Relaxed structures from a DFT study of Ta on Al's site in AlAs (F-43m)

They can include metastable forms and reference structures, such as a clean host or a free molecule. Learned potentials proposed many of the starting structures, and made any amorphous part.

A periodic cell (Al26As27Ta, charge +1, net moment 1 μB), relaxed in HSE06:
54
Lattice="-8.5181 0 8.5181 0 8.5181 8.5181 -8.5181 8.5181 0" pbc="T T T"
Al -2.851 2.856 0.039
Al -5.631 5.639 0.034
Al -5.666 8.512 2.845
Al -2.864 0.038 2.862
Al -5.682 2.841 2.852
Al -0.03 2.864 2.86
Al -8.496 5.652 2.863
Al -2.834 5.686 2.854
As -7.103 7.114 4.249
As -4.259 4.267 4.259
As -9.929 9.934 4.264
Al -5.654 0.038 5.658
Al -2.836 2.841 5.668
Al -8.49 2.861 5.662
Al -11.349 5.681 5.687
Al -5.683 5.687 5.665
Al -0.023 5.654 5.657
Al -8.515 8.517 5.688
Al -2.849 8.512 5.674
Al -5.681 11.351 5.69
As -7.101 4.281 7.093
As -9.938 7.104 7.099
As -4.272 7.107 7.09
As -12.759 9.942 7.096
As -7.099 9.941 7.101
As -9.938 12.77 7.098
Al -5.664 2.86 8.478
Al -2.882 5.645 8.483
Al -8.518 5.692 8.518
Al -11.349 8.518 8.52
Al -5.687 8.518 8.517
Al -8.517 11.351 8.518
Ta -8.51 16.973 8.523
As -9.936 4.281 9.942
As -12.765 7.106 9.945
As -7.098 7.104 9.937
As -9.936 9.941 9.935
As -4.276 9.943 9.941
As -15.624 9.987 9.923
As -12.789 12.769 9.936
As -7.098 12.77 9.939
As -9.999 15.573 9.961
Al -8.52 8.517 11.348
Al -11.354 11.351 11.345
Al -5.686 5.683 11.35
As -9.933 7.115 12.786
As -7.108 9.935 12.773
As -12.776 9.952 12.777
As -15.608 12.774 12.778
As -9.946 12.771 12.777
As -12.777 15.615 12.779
As -9.926 9.976 15.638
As -12.761 12.765 15.617
As -15.553 15.567 15.595

A periodic cell (Al26As27Ta, net moment 2 μB), relaxed in HSE06:
54
Lattice="-8.5181 0 8.5181 0 8.5181 8.5181 -8.5181 8.5181 0" pbc="T T T"
Al -2.849 2.851 0.007
Al -5.659 5.658 0.007
Al -5.678 2.838 2.841
Al -2.85 0.007 2.851
Al -0.005 2.852 2.85
Al -8.513 5.658 2.858
As -4.258 4.263 4.26
As -7.098 7.104 4.258
As -9.937 9.942 4.259
Al -5.667 0.006 5.669
Al -2.838 2.838 5.678
Al -8.513 2.852 5.669
Al -11.355 5.682 5.682
Al -5.678 5.682 5.678
Al -0.004 5.66 5.663
Al -8.518 8.518 5.677
Al -5.681 11.357 5.682
As -7.097 4.268 7.096
As -9.936 7.104 7.099
As -4.259 7.104 7.097
As -12.775 9.942 7.098
As -7.099 9.939 7.099
As -9.937 12.776 7.098
Al -5.668 2.851 8.51
Al -8.517 5.681 8.518
Al -2.856 5.66 8.511
Al -11.358 8.519 8.518
Al -5.677 8.519 8.519
Al -8.517 11.355 8.519
Ta -8.516 17.016 8.52
As -9.938 4.268 9.94
As -12.776 7.104 9.94
As -7.099 7.104 9.937
As -9.937 9.939 9.938
As -4.26 9.943 9.938
As -12.781 12.776 9.94
As -7.098 12.776 9.939
As -15.578 9.981 9.974
As -9.98 15.568 9.98
Al -11.357 5.682 11.359
Al -5.681 5.682 11.355
Al -14.18 8.522 11.374
Al -8.517 8.519 11.36
Al -11.354 11.357 11.354
As -9.938 7.104 12.779
As -7.098 9.943 12.778
As -12.776 9.953 12.778
As -15.613 12.777 12.774
As -9.942 12.776 12.782
As -12.777 15.621 12.777
Al -11.372 8.523 14.183
As -9.974 9.98 15.581
As -12.772 12.775 15.614
As -15.572 15.568 15.576

A periodic cell (Al26As27Ta, charge -1, net moment 3 μB), relaxed in HSE06:
54
Lattice="-8.5181 0 8.5181 0 8.5181 8.5181 -8.5181 8.5181 0" pbc="T T T"
Al -8.522 5.684 2.841
Al -5.679 8.504 2.845
As -4.258 4.257 4.26
As -7.104 7.1 4.266
As -9.939 9.941 4.256
Al -5.681 5.681 5.685
Al -8.517 8.523 5.682
Al -2.841 8.499 5.67
Al -11.351 11.354 5.687
As -7.095 4.255 7.096
As -9.939 7.099 7.099
As -4.259 7.098 7.106
As -12.785 9.941 7.097
As -7.091 9.951 7.096
As -9.935 12.788 7.1
Ta -8.531 0.045 8.506
Al -8.518 5.671 8.518
Al -11.359 8.522 8.519
Al -5.676 8.521 8.52
Al -14.199 11.355 8.535
Al -8.516 11.365 8.519
Al -11.348 14.203 8.531
As -9.939 4.255 9.942
As -12.776 7.101 9.933
As -7.095 7.096 9.939
As -4.25 9.94 9.941
As -9.943 9.951 9.942
As -12.779 12.778 9.928
As -7.098 12.788 9.938
As -15.559 9.958 10.001
As -9.945 15.581 9.962
Al -11.354 5.682 11.352
Al -8.517 8.522 11.355
Al -17.021 11.355 11.36
Al -11.367 11.363 11.374
Al -5.683 11.353 11.351
Al -14.191 14.188 11.359
Al -11.346 17.016 11.353
As -9.929 7.097 12.77
As -12.775 9.924 12.778
As -7.095 9.939 12.781
As -15.621 12.779 12.771
As -9.931 12.782 12.785
As -12.776 15.63 12.778
Al -14.181 11.363 14.186
Al -8.527 11.36 14.19
Al -17.024 14.199 14.198
Al -11.359 14.187 14.198
Al -14.205 17.016 14.205
As -10.012 9.981 15.536
As -12.774 12.782 15.628
As -15.603 15.583 15.599
Al -11.36 11.361 17.025
Al -14.205 14.207 17.03

A periodic cell (Al26As27Ta, charge -2, net moment 2 μB), relaxed in HSE06:
54
Lattice="-8.5181 0 8.5181 0 8.5181 8.5181 -8.5181 8.5181 0" pbc="T T T"
Al -5.689 8.507 2.837
As -7.107 7.093 4.25
As -9.937 9.935 4.248
As -4.257 4.251 4.261
Al -8.511 2.857 5.662
Al -11.357 5.674 5.682
Al -5.678 5.688 5.68
Al -8.512 8.517 5.674
Al -2.835 8.487 5.675
Al -11.352 11.332 5.685
Al -8.498 14.183 5.702
As -7.087 4.273 7.093
As -9.937 7.108 7.101
As -4.246 7.087 7.114
As -12.795 9.932 7.099
As -7.083 9.945 7.091
As -9.935 12.765 7.1
Ta -8.563 0.146 8.474
Al -11.364 2.853 8.522
Al -8.517 5.675 8.52
Al -11.364 8.516 8.525
Al -5.67 8.514 8.519
Al -8.514 11.348 8.522
Al -14.201 11.359 8.533
Al -11.323 14.187 8.54
Al -5.707 14.189 8.507
As -12.792 7.095 9.93
As -7.092 7.103 9.941
As -4.239 9.929 9.945
As -12.781 12.786 9.933
As -7.094 12.767 9.943
As -9.889 15.585 9.91
As -9.942 4.273 9.95
As -9.946 9.945 9.951
As -15.559 9.981 10.005
Al -8.528 14.186 11.338
Al -11.309 16.984 11.325
Al -11.357 5.689 11.356
Al -8.517 8.513 11.363
Al -5.679 11.329 11.356
Al -17.024 11.361 11.362
Al -11.364 11.364 11.377
Al -14.188 14.193 11.363
As -9.921 7.086 12.784
As -12.775 9.919 12.778
As -7.092 9.931 12.79
As -15.615 12.79 12.768
As -9.934 12.797 12.786
As -12.774 15.647 12.781
Al -14.181 11.364 14.186
Al -14.239 16.984 14.237
As -10.05 10.043 15.493
As -12.772 12.793 15.625
As -15.654 15.584 15.655

A periodic cell (Al26As27Ta, charge +2), relaxed in DD-RSH-CAM:
54
Lattice="-8.5181 0 8.5181 0 8.5181 8.5181 -8.5181 8.5181 0" pbc="T T T"
Al -2.867 2.872 0.056
Al -5.634 5.64 0.056
Al -5.676 2.849 2.844
Al -2.843 5.676 2.846
Al -2.887 0.074 2.887
Al -0.055 2.875 2.87
Al -8.467 5.641 2.884
Al -5.65 8.483 2.868
As -4.259 4.264 4.259
As -7.098 7.109 4.272
As -9.928 9.94 4.282
Al -5.63 0.073 5.63
Al -0.054 5.639 5.633
Al -2.841 2.849 5.674
Al -8.468 2.871 5.653
Al -11.343 5.688 5.694
Al -5.673 5.677 5.673
Al -8.514 8.517 5.698
Al -2.865 8.483 5.653
Al -5.69 11.346 5.692
As -7.104 4.283 7.101
As -9.936 7.106 7.101
As -4.275 7.112 7.096
As -12.752 9.941 7.105
As -7.1 9.941 7.101
As -9.93 12.765 7.104
Al -5.646 2.876 8.459
Al -2.885 5.639 8.459
Al -8.518 5.7 8.518
Al -11.338 8.517 8.522
Al -5.698 8.518 8.515
Al -8.517 11.339 8.519
Ta -8.507 16.946 8.533
As -9.933 4.283 9.933
As -12.762 7.109 9.94
As -7.101 7.106 9.935
As -9.936 9.941 9.936
As -4.282 9.942 9.929
As -15.636 9.955 9.912
As -12.78 12.774 9.95
As -7.104 12.767 9.934
As -9.998 15.595 9.985
Al -5.692 5.69 11.343
Al -8.521 8.518 11.338
Al -11.346 11.346 11.346
As -9.938 7.112 12.763
As -7.109 9.943 12.756
As -12.776 9.958 12.778
As -15.603 12.774 12.774
As -9.95 12.774 12.781
As -12.775 15.604 12.777
As -12.772 12.773 15.606
As -15.565 15.595 15.562
As -9.905 9.934 15.656

A periodic cell (Al26As27Ta, charge +1, net moment 1 μB), relaxed in DD-RSH-CAM:
54
Lattice="-8.5181 0 8.5181 0 8.5181 8.5181 -8.5181 8.5181 0" pbc="T T T"
Al -2.85 2.857 0.04
Al -5.629 5.637 0.036
Al -5.666 8.513 2.846
Al -2.866 0.04 2.864
Al -5.682 2.841 2.852
Al -0.03 2.863 2.859
Al -8.497 5.654 2.861
Al -2.834 5.686 2.854
As -7.104 7.115 4.249
As -4.259 4.267 4.259
As -9.928 9.935 4.265
Al -5.653 0.039 5.657
Al -2.835 2.841 5.667
Al -8.492 2.859 5.664
Al -11.348 5.681 5.687
Al -5.684 5.686 5.664
Al -0.023 5.656 5.659
Al -8.515 8.516 5.688
Al -2.85 8.513 5.673
Al -5.681 11.351 5.69
As -7.102 4.282 7.093
As -9.938 7.105 7.099
As -4.272 7.108 7.089
As -12.759 9.943 7.096
As -7.099 9.94 7.101
As -9.937 12.77 7.098
Al -5.664 2.861 8.477
Al -2.885 5.643 8.481
Al -8.518 5.691 8.518
Al -11.349 8.518 8.52
Al -5.686 8.518 8.517
Al -8.517 11.35 8.518
Ta -8.509 16.967 8.523
As -9.936 4.282 9.942
As -12.765 7.106 9.946
As -7.098 7.105 9.937
As -9.936 9.941 9.935
As -4.277 9.944 9.94
As -15.62 9.986 9.923
As -12.79 12.769 9.937
As -7.098 12.77 9.939
As -10.008 15.573 9.961
Al -5.686 5.683 11.35
Al -8.52 8.517 11.348
Al -11.354 11.351 11.345
As -9.933 7.115 12.786
As -7.109 9.936 12.773
As -12.776 9.953 12.777
As -15.608 12.774 12.779
As -9.946 12.772 12.777
As -12.777 15.614 12.779
As -9.93 9.974 15.639
As -12.76 12.765 15.616
As -15.545 15.566 15.594

A periodic cell (Al26As27Ta, net moment 2 μB), relaxed in DD-RSH-CAM:
54
Lattice="-8.5181 0 8.5181 0 8.5181 8.5181 -8.5181 8.5181 0" pbc="T T T"
Al -2.842 2.845 0.009
Al -5.658 5.657 0.002
Al -2.843 0.006 2.844
Al -5.68 2.84 2.839
Al -0.006 2.846 2.844
As -4.258 4.262 4.26
As -7.098 7.104 4.253
As -9.937 9.941 4.26
Al -5.673 0.006 5.675
Al -8.512 2.845 5.676
Al -11.358 5.682 5.679
Al -5.678 5.685 5.676
Al -8.517 8.517 5.677
Al -11.354 11.357 5.681
Al -5.682 11.36 5.682
Al -8.518 14.179 5.664
As -7.096 4.271 7.095
As -9.939 7.103 7.097
As -4.256 7.104 7.097
As -12.774 9.941 7.098
As -7.098 9.939 7.099
As -9.936 12.781 7.1
Al -5.675 2.845 8.509
Al -8.517 5.682 8.519
Al -2.855 5.661 8.515
Al -11.359 8.517 8.519
Al -5.676 8.517 8.519
Al -8.517 11.357 8.519
Ta -8.516 17.021 8.519
As -9.939 4.271 9.941
As -12.78 7.103 9.939
As -7.097 7.103 9.94
As -9.937 9.94 9.937
As -4.261 9.942 9.94
As -12.787 12.772 9.934
As -7.099 12.782 9.938
As -15.582 9.975 9.972
As -9.973 15.572 9.973
Al -11.357 5.685 11.36
Al -5.678 5.682 11.358
Al -14.18 8.527 11.373
Al -8.517 8.517 11.36
Al -11.355 11.36 11.354
Al -8.519 14.175 11.377
As -9.937 7.104 12.782
As -7.097 9.941 12.776
As -12.775 9.956 12.779
As -15.618 12.773 12.768
As -9.939 12.77 12.789
As -12.777 15.633 12.777
Al -11.37 8.525 14.184
As -9.972 9.976 15.583
As -12.765 12.77 15.617
As -15.579 15.572 15.583

A periodic cell (Al26As27Ta, charge -1, net moment 3 μB), relaxed in DD-RSH-CAM:
54
Lattice="-8.5181 0 8.5181 0 8.5181 8.5181 -8.5181 8.5181 0" pbc="T T T"
Al -8.521 5.682 2.842
Al -5.678 8.505 2.846
As -4.258 4.258 4.26
As -7.104 7.1 4.266
As -9.938 9.942 4.256
Al -5.681 5.681 5.685
Al -8.517 8.523 5.682
Al -2.842 8.5 5.669
Al -11.351 11.354 5.687
As -7.095 4.256 7.096
As -9.938 7.099 7.099
As -4.259 7.098 7.106
As -12.785 9.942 7.098
As -7.091 9.951 7.096
As -9.935 12.787 7.1
Ta -8.531 0.043 8.507
Al -8.518 5.67 8.518
Al -11.358 8.522 8.519
Al -5.676 8.521 8.519
Al -14.199 11.355 8.535
Al -8.516 11.364 8.52
Al -11.349 14.202 8.53
As -9.939 4.256 9.942
As -12.777 7.101 9.933
As -7.095 7.097 9.938
As -4.25 9.94 9.94
As -9.943 9.951 9.942
As -12.779 12.779 9.928
As -7.099 12.788 9.938
As -15.558 9.96 10.003
As -9.948 15.579 9.964
Al -11.354 5.682 11.352
Al -8.517 8.522 11.354
Al -17.021 11.356 11.36
Al -11.366 11.363 11.374
Al -5.683 11.353 11.351
Al -14.192 14.188 11.358
Al -11.346 17.018 11.353
As -9.929 7.097 12.77
As -12.776 9.925 12.778
As -7.096 9.94 12.781
As -15.621 12.78 12.77
As -9.931 12.783 12.785
As -12.776 15.629 12.778
Al -14.182 11.363 14.186
Al -8.527 11.361 14.191
Al -17.026 14.198 14.196
Al -11.358 14.187 14.199
Al -14.205 17.018 14.205
As -10.013 9.982 15.535
As -12.774 12.783 15.628
As -15.601 15.58 15.597
Al -11.359 11.362 17.024
Al -14.204 14.205 17.031

A periodic cell (Al26As27Ta, charge -2, net moment 2 μB), relaxed in DD-RSH-CAM:
54
Lattice="-8.5181 0 8.5181 0 8.5181 8.5181 -8.5181 8.5181 0" pbc="T T T"
Al -5.687 8.507 2.839
As -7.106 7.094 4.25
As -9.936 9.935 4.249
As -4.257 4.252 4.261
Al -8.512 2.858 5.662
Al -11.356 5.674 5.683
Al -5.678 5.687 5.68
Al -8.511 8.516 5.675
Al -2.838 8.488 5.673
Al -11.353 11.332 5.685
Al -8.5 14.181 5.7
As -7.088 4.273 7.093
As -9.937 7.109 7.101
As -4.246 7.088 7.113
As -12.794 9.933 7.1
As -7.083 9.945 7.091
As -9.936 12.765 7.1
Ta -8.561 0.14 8.475
Al -11.365 2.855 8.521
Al -8.516 5.675 8.52
Al -11.364 8.516 8.525
Al -5.67 8.513 8.518
Al -8.514 11.347 8.522
Al -14.2 11.36 8.534
Al -11.326 14.185 8.537
Al -5.705 14.187 8.51
As -9.942 4.272 9.95
As -12.792 7.095 9.931
As -7.092 7.104 9.94
As -4.239 9.93 9.944
As -12.781 12.787 9.934
As -7.094 12.766 9.943
As -9.894 15.582 9.915
As -9.946 9.945 9.951
As -15.557 9.982 10.007
Al -8.525 14.185 11.34
Al -11.312 16.987 11.327
Al -11.357 5.688 11.356
Al -8.518 8.513 11.363
Al -5.678 11.329 11.357
Al -17.024 11.362 11.363
Al -11.363 11.364 11.376
Al -14.189 14.194 11.362
As -9.923 7.087 12.784
As -12.776 9.921 12.777
As -7.093 9.932 12.79
As -15.614 12.79 12.769
As -9.935 12.798 12.785
As -12.774 15.645 12.781
Al -14.181 11.363 14.187
Al -14.236 16.987 14.235
As -10.051 10.044 15.492
As -12.773 12.794 15.624
As -15.649 15.581 15.651
